Relaxed structures: ZnIn2S4

In ZnIn2S4, a fraction x of the Zn atoms was replaced by Cd. Every composition used one cell of 14 atoms with 2 of these sites, and the atoms and the lattice relaxed.

ZnIn2S4 (Fd-3m), relaxed in r2SCAN (VASP):
{"group": "Fd-3m", "origin": 2, "cell": {"a": 10.641}, "sites": [["In", "16d", 0, 0, 0.5], ["S", "32e", 0.004, 0.004, 0.746], ["Zn", "8a", 0.125, 0.125, 0.125]]}

ZnIn2S4 (Fd-3m), relaxed in PBEsol+D3 (GPAW):
{"group": "Fd-3m", "origin": 2, "cell": {"a": 10.484}, "sites": [["In", "16d", 0, 0, 0.5], ["S", "32e", 0.0034, 0.0034, 0.7466], ["Zn", "8a", 0.125, 0.125, 0.125]]}

ZnCdIn4S8 (F-43m), relaxed in PBEsol (Quantum ESPRESSO):
{"group": "F-43m", "cell": {"a": 10.715}, "sites": [["Cd", "4c", 0.25, 0.25, 0.25], ["In", "16e", 0.1255, 0.1255, 0.8745], ["S", "16e", 0.1158, 0.1158, 0.1158], ["S", "16e", 0.1293, 0.1293, 0.6293], ["Zn", "4b", 0, 0, 0.5]]}

ZnCdIn4S8 (F-43m), relaxed in PBEsol+D3 (GPAW):
{"group": "F-43m", "cell": {"a": 10.618}, "sites": [["Cd", "4c", 0.25, 0.25, 0.25], ["In", "16e", 0.1255, 0.1255, 0.8745], ["S", "16e", 0.1164, 0.1164, 0.1164], ["S", "16e", 0.1287, 0.1287, 0.6287], ["Zn", "4b", 0, 0, 0.5]]}

CdIn2S4 (Fd-3m), relaxed in PBEsol+D3 (GPAW):
{"group": "Fd-3m", "origin": 2, "cell": {"a": 10.744}, "sites": [["Cd", "8a", 0.125, 0.125, 0.125], ["In", "16d", 0, 0, 0.5], ["S", "32e", 0.0088, 0.0088, 0.7412]]}
